Relaxed structures: HfTi2GeO8

In HfTi2GeO8, every Ge atom was replaced by Si or Zr. Each began in the structure of HfTi2GeO8, and the atoms and the lattice relaxed within its symmetry.

HfTi2GeO8 (Imm2), relaxed in HSE06 (VASP):
{"group": "Imm2", "cell": {"a": 6.465, "b": 6.542, "c": 6.007}, "sites": [["Ge", "2b", 0, 0.5, 0.4972], ["Hf", "2a", 0, 0, 0.2501], ["O", "4c", 0.2, 0, 0.5146], ["O", "4c", 0.2029, 0, 0.988], ["O", "4d", 0, 0.311, 0.7419], ["O", "4d", 0, 0.3132, 0.2576], ["Ti", "2a", 0, 0, 0.7484], ["Ti", "2b", 0, 0.5, 0.0001]]}

HfTi2ZrO8 (Imm2), relaxed in HSE06 (VASP):
{"group": "Imm2", "cell": {"a": 6.655, "b": 6.672, "c": 6.179}, "sites": [["Hf", "2a", 0, 0, 0.7495], ["O", "4c", 0.1924, 0.5, 0.2658], ["O", "4c", 0.1966, 0.5, 0.7349], ["O", "4d", 0, 0.1907, 0.0135], ["O", "4d", 0, 0.1953, 0.4878], ["Ti", "2a", 0, 0, 0.2484], ["Ti", "2b", 0, 0.5, 0.4985], ["Zr", "2b", 0, 0.5, 0.9993]]}

HfTi2SiO8 (Imm2), held on the lattice of HfTi2GeO8, relaxed in HSE06 (VASP):
{"group": "Imm2", "cell": {"a": 6.465, "b": 6.542, "c": 6.007}, "sites": [["Hf", "2a", 0, 0, 0.25], ["O", "4c", 0.2017, 0, 0.5154], ["O", "4c", 0.2067, 0, 0.9882], ["O", "4d", 0, 0.3177, 0.2725], ["O", "4d", 0, 0.3179, 0.7288], ["Si", "2b", 0, 0.5, 0.4939], ["Ti", "2a", 0, 0, 0.7493], ["Ti", "2b", 0, 0.5, 0.997]]}

HfTi2SiO8 (Imm2), held on the lattice of HfTi2GeO8, relaxed in PBEsol (VASP):
{"group": "Imm2", "cell": {"a": 6.485, "b": 6.553, "c": 6.012}, "sites": [["Hf", "2a", 0, 0, 0.2499], ["O", "4c", 0.2016, 0, 0.5157], ["O", "4c", 0.2075, 0, 0.9887], ["O", "4d", 0, 0.3167, 0.2722], ["O", "4d", 0, 0.3173, 0.729], ["Si", "2b", 0, 0.5, 0.4937], ["Ti", "2a", 0, 0, 0.7494], ["Ti", "2b", 0, 0.5, 0.9957]]}

HfTi2SiO8 (Imm2), held on the lattice of HfTi2GeO8, relaxed in r2SCAN (VASP):
{"group": "Imm2", "cell": {"a": 6.486, "b": 6.557, "c": 6.028}, "sites": [["Hf", "2a", 0, 0, 0.2497], ["O", "4c", 0.2017, 0, 0.5145], ["O", "4c", 0.2077, 0, 0.9892], ["O", "4d", 0, 0.3171, 0.2733], ["O", "4d", 0, 0.3174, 0.7279], ["Si", "2b", 0, 0.5, 0.494], ["Ti", "2a", 0, 0, 0.7493], ["Ti", "2b", 0, 0.5, 0.997]]}
